Computed properties of Ag2H2OSe (Pm)

Ag2H2OSe was modelled from Na2H2OS (Pm; itself made from NaOH by substitution) by replacing Na by Ag, then replacing S by Se.

We optimised the atoms and lattice with plane-wave PBEsol in VASP, keeping the symmetry. We then ran mBJ (VASP) on the result.

Computing times, on virtual CPUs of a shared server
Method | k-points | One run
PBEsol (VASP) | 6×6×5 | 46 s on 1 CPU
mBJ (VASP) | 6×6×5 | 2 min on 1 CPU
One run is the wall time to compute the 6-atom cell from scratch, at fixed geometry with those k-points, plus any analysis of its bands, orbitals and charges, which differs between methods.

Property | PBEsol | mBJ
Band gap (eV) | 0.00 | 1.01
Formation energy (eV/atom) | −0.227 | n/a
Volume per atom (Å³) | 14.57 | n/a
Harmonic-mean electron mass (m_e) | n/a | 0.286
Harmonic-mean hole mass (m_e) | n/a | 0.68
Highest TO phonon at Γ (cm⁻¹) | 3536 | n/a

It has no band gap in PBEsol. Local-orbital PBE+D3 in the program CP2K has no result, as it relaxes the parent to another structure. The machine-learned potential SevenNet-0 has no result, as it relaxes the parent to another structure.

The crystal is monoclinic (Pm). Its primitive cell in fractional coordinates:
a, b, c = 4.204, 4.206, 5.007 Å; α, β, γ = 90°, 99.05°, 90°
H 0.1877 0 0.6018
H 0.1655 0.5 0.4493
O 0.3171 0 0.7838
Ag 0.9548 0 0.0577
Ag 0.5656 0.5 0.7804
Se 0.8093 0.5 0.327